Relaxed structures: ZrSi2

In strained ZrSi2, one Si atom in 20 (next to 4 Si and 4 Zr) was replaced by Zn, Ga or Sn. All runs used one cell of 30 atoms, in which the atoms and the lattice normal to the strained plane relaxed.

ZrSi2 (Cmcm), under +1.2% of biaxial strain in the (001) plane, relaxed in PBE:
{"group": "Cmcm", "cell": {"a": 3.75, "b": 14.977, "c": 3.653}, "sites": [["Si", "4c", 0, 0.2508, 0.25], ["Si", "4c", 0, 0.447, 0.75], ["Zr", "4c", 0, 0.1059, 0.75]]}

Zn substituting for Si (next to 4 Si and 4 Zr) in ZrSi2 (Cmcm), under +1.2% of biaxial strain in the (001) plane, 1 in 20, relaxed in PBE:
30
Lattice="-3.7519 0 7.3154 7.4979 0 3.6575 -1.876 7.4884 3.6577" pbc="T T T"
Zr 0 1.578 2.741
Si -1.903 0.83 4.559
Si 1.866 0.782 4.566
Si 5.623 0.762 4.572
Si 0.01 3.758 4.588
Si 3.764 3.751 4.564
Zr -1.827 5.946 4.569
Zr 1.869 5.907 4.568
Zr 3.745 1.54 6.355
Zr -0.002 1.573 6.401
Si -1.884 3.734 6.39
Si 1.88 3.734 6.412
Si 5.624 3.738 6.414
Si -0.002 6.693 6.401
Si 3.747 6.658 6.409
Si -1.87 0.782 8.236
Si 1.899 0.83 8.243
Si -3.768 3.751 8.237
Si -0.014 3.758 8.214
Zn 3.747 3.761 8.23
Zr -1.873 5.907 8.234
Zr 1.823 5.946 8.233
Si 1.869 3.738 10.045
Si -3.743 6.719 10.04
Zr 3.749 1.54 10.105
Zr -0.004 1.578 10.061
Si -1.878 3.737 10.059
Si -0.013 6.719 10.077
Si 3.747 6.658 10.05
Zr 1.871 5.916 11.887

Ga substituting for Si (next to 4 Si and 4 Zr) in ZrSi2 (Cmcm), under +1.2% of biaxial strain in the (001) plane, 1 in 20, relaxed in PBE:
30
Lattice="-3.751 0 7.3174 7.4984 0 3.6597 -1.8755 7.4884 3.6587" pbc="T T T"
Zr 0.001 1.583 2.743
Si -1.887 0.81 4.564
Si 1.871 0.788 4.57
Si 5.623 0.775 4.574
Si 0.002 3.758 4.577
Si 3.753 3.755 4.575
Zr -1.844 5.933 4.57
Zr 1.871 5.906 4.572
Zr -0.001 1.578 6.403
Zr 3.746 1.556 6.375
Si -1.859 3.733 6.414
Si 1.857 3.733 6.393
Si 5.641 3.734 6.391
Si -0.001 6.695 6.403
Si 3.747 6.672 6.41
Si -1.874 0.788 8.236
Si 1.885 0.81 8.242
Si -3.755 3.755 8.231
Si -0.005 3.758 8.229
Ga 3.748 3.76 8.233
Zr -1.873 5.906 8.235
Zr 1.841 5.933 8.236
Zr -0.004 1.583 10.063
Zr 3.75 1.556 10.091
Si -1.877 3.733 10.062
Si 1.855 3.734 10.075
Si -3.743 6.708 10.051
Si -0.01 6.708 10.072
Si 3.749 6.672 10.056
Zr 1.872 5.912 11.892

Sn substituting for Si (next to 4 Si and 4 Zr) in ZrSi2 (Cmcm), under +1.2% of biaxial strain in the (001) plane, 1 in 20, relaxed in PBE:
30
Lattice="-3.751 0 7.3736 7.4984 0 3.6879 -1.8755 7.4884 3.6868" pbc="T T T"
Zr 0.002 1.583 2.76
Si -1.883 0.792 4.599
Si 1.86 0.795 4.604
Si 5.623 0.777 4.609
Si 3.725 3.749 4.626
Si -0.017 3.755 4.585
Zr 1.87 5.907 4.608
Zr -1.822 5.951 4.602
Zr 3.743 1.535 6.403
Si 1.784 3.739 6.383
Si 5.699 3.734 6.366
Zr -0.001 1.578 6.452
Si -1.786 3.739 6.521
Si -0.001 6.707 6.452
Si 3.745 6.684 6.46
Si -1.863 0.795 8.301
Si 1.881 0.792 8.305
Si -3.728 3.749 8.278
Si 0.015 3.755 8.32
Sn 3.748 3.755 8.296
Zr -1.872 5.907 8.296
Zr 1.819 5.951 8.302
Zr -0.005 1.583 10.144
Si -1.877 3.737 10.139
Si -3.736 6.706 10.13
Si -0.017 6.706 10.149
Si 3.751 6.684 10.132
Zr 3.753 1.535 10.19
Si 1.797 3.734 10.226
Zr 1.872 5.911 11.983
